Ge8SSe3Te4 (Pm)

The starting structure is that of GeSe (Pnma), with 1/2 of the Se replaced by Te and 1/8 of the Se replaced by S in one ordered arrangement.

Method
Structure relaxed by rev-vdW-DF2 in the program Quantum ESPRESSO. Also run on that structure: the hybrid HSE06@PBE (GPAW) and GLLB-SC (GPAW).

Computing times, on virtual CPUs of a shared server
Method | k-points | One run
rev-vdW-DF2 (Quantum ESPRESSO) | 3×6×2 | not given
GLLB-SC (GPAW) | 3×6×2 | 2.6 min on 2 CPUs
HSE06@PBE (GPAW) | 2×3×1 | 1.8 min on 2 CPUs
One run is the wall time to compute the 16-atom cell from scratch, at fixed geometry with those k-points, plus any analysis of its bands, orbitals and charges, which differs between methods.

The HSE06@PBE k-mesh misses a band edge, which was reached by a step of 0.43 eV along the rev-vdW-DF2 bands. Spin-orbit coupling is left out of the properties listed below, though the crystal holds Te. The formation energy's elemental references include the S8 molecule. In rev-vdW-DF2, the conduction edge lies off the points of symmetry and was only roughly located, which at times puts the electron mass 10% or more off.

Properties
Band gap (eV): rev-vdW-DF2 gives 0.35, HSE06@PBE gives 0.69, GLLB-SC gives 0.67
Formation energy (eV/atom): rev-vdW-DF2 gives −0.156
Volume per atom (Å³): rev-vdW-DF2 gives 25.78
Harmonic-mean electron mass (m_e): rev-vdW-DF2 gives 0.237, GLLB-SC gives 0.248

In rev-vdW-DF2 the gap is indirect; the valence edge is mainly Te p and Ge s; the conduction edge is mainly Ge p.

Structure
The crystal is monoclinic (Pm). Its primitive cell in fractional coordinates:
a, b, c = 8.79, 4.054, 11.576 Å; α, β, γ = 90°, 88.84°, 90°
S 0.4964 0 0.6475
Ge 0.0685 0.5 0.1314
Ge 0.4433 0 0.8531
Ge 0.2871 0 0.3566
Ge 0.1946 0.5 0.63
Ge 0.5498 0.5 0.1301
Ge 0.9622 0 0.8667
Ge 0.7926 0 0.3781
Ge 0.6725 0.5 0.6281
Se 0.2492 0.5 0.849
Se 0.2615 0 0.137
Se 0.0002 0 0.6478
Te 0.5032 0.5 0.3685
Te 0.7419 0.5 0.8631
Te 0.7667 0 0.1421
Te 0.0102 0.5 0.371